Relaxed structures: V2NbMoO8

In V2NbMoO8, every Nb atom was replaced by Ti or Ta. Each began in the structure of V2NbMoO8, and the atoms and the lattice relaxed within its symmetry.

V2NbMoO8 (Cmmm), spin-polarized, unstable to distortion according to a learned potential, relaxed in PBE (VASP):
{"group": "Cmmm", "cell": {"a": 6.631, "b": 6.763, "c": 5.819}, "sites": [["Mo", "2a", 0, 0, 0], ["Nb", "2d", 0, 0, 0.5], ["O", "4g", 0.2037, 0.5, 0], ["O", "4h", 0.197, 0.5, 0.5], ["O", "8n", 0, 0.2089, 0.2479], ["V", "4l", 0, 0.5, 0.2431]]}
